Tetragonal SrIn2S4 from first principles

SrIn2S4 was derived from SrAl2S4 (I422) by replacing Al by In.

How was it computed?
Our DFT code relaxed the cell in r2SCAN, with our DFT code's soft PAW datasets, plane waves to 500 eV, Gaussian smearing of 0.02 eV. That geometry also served for the hybrid HSE06 (our DFT code). A copy was also relaxed with PBEsol (our DFT code).

Computing times, on virtual CPUs of a shared AMD EPYC server
Method | k-points | One run
r2SCAN (our DFT code) | 6×6×6 | 65 s on 1 CPU
PBEsol (our DFT code) | 6×6×6 | 35 s on 1 CPU
r2SCAN+D3(BJ)-ATM (our DFT code) | 6×6×6 | 35 s on 1 CPU
RS-DDH (our DFT code) | 3×3×3 | 42 s on 1 CPU
HSE06 (our DFT code) | 3×3×3 | 59 s on 1 CPU
RPA@r2SCAN (VASP) | n/a | not given
HSE06+BSE (VASP) | 5×5×5 | not given
One run is the wall time to compute the 7-atom cell from scratch, at fixed geometry with those k-points, plus any analysis of its bands, orbitals and charges, which differs between methods. One run of RS-DDH (our DFT code) leaves out the run for its permittivity. Semilocal runs correct the energies, forces and stresses of HSE06 (our DFT code) for a coarse k-mesh, and a single run's time leaves them out. The time of a method with +BSE in its name includes its semilocal bands and screening, but not the run whose gap it borrows. The RPA's time for a cell covers about twenty starts of its program, on the primitive cell and several k-meshes, which count as one run.

The formation energy's elemental references include the S8 molecule. The HSE06 k-mesh is coarse, which can put its gap about 0.05 eV off.

Where are the atoms?
The crystal is tetragonal (I422). Its primitive cell in extended XYZ format, in Å:
7
Lattice="-3.7656 3.7656 3.2439 3.7656 -3.7656 3.2439 3.7656 3.7656 -3.2439" pbc="T T T"
In 0 3.766 0
In 3.766 0 0
S 1.33 5.096 1.622
S 2.436 1.33 1.622
S -1.33 2.436 1.622
S 5.096 -1.33 1.622
Sr 0 0 0

What does the calculation predict?
Band gap (eV): r2SCAN gives 2.74, HSE06 gives 3.24, PBEsol gives 2.14
Formation energy (eV/atom): r2SCAN gives −1.252, PBEsol gives −1.037
Volume per atom (Å³): r2SCAN gives 26.28, PBEsol gives 25.16
Mean static permittivity: r2SCAN gives 11.7, PBEsol gives 12.5
Bulk modulus (GPa): PBEsol gives 35
Harmonic-mean electron mass (m_e): r2SCAN gives 0.297, HSE06 gives 0.280, PBEsol gives 0.271

In r2SCAN the gap is indirect; the valence edge is mainly S p; the conduction edge is mainly In s, S p and S s. Excitons were added by the Bethe-Salpeter equation (HSE06+BSE, in VASP), on r2SCAN bands moved rigidly to the gap of HSE06. The equation's k-mesh and limited bands can put its refractive index 5% off, or 10% near the absorption edge. HSE06's gap is often 1 to 3 eV too narrow in a wide-gap crystal, and about 1 eV in a thin film, which puts the excitons too low by as much, and an index up to 15% too high. In HSE06+BSE, the mean refractive index at 589 nm is 2.60. The cohesive energies that follow leave out zero-point motion and spin-orbit coupling. Auxiliary-field quantum Monte Carlo (AFQMC, in our DFT code with VASP) gives a cohesive energy of 3.94 ± 0.11 eV/atom at the r2SCAN geometry, while PBEsol gives 3.99, r2SCAN gives 3.86, Hartree-Fock gives 2.48 and the RPA on Hartree-Fock's orbitals gives 3.60.

What is known of its stability?
At 0 K, r2SCAN finds no imaginary vibration at the zone centre. The RPA's numerical error is about 5 meV per atom in a crystal with a clear gap and 15 in one without, or at times three times that, so it doesn't resolve smaller differences. In RPA@r2SCAN (VASP), at the r2SCAN geometry, this crystal's formation energy from the elements is −1.296 eV/atom.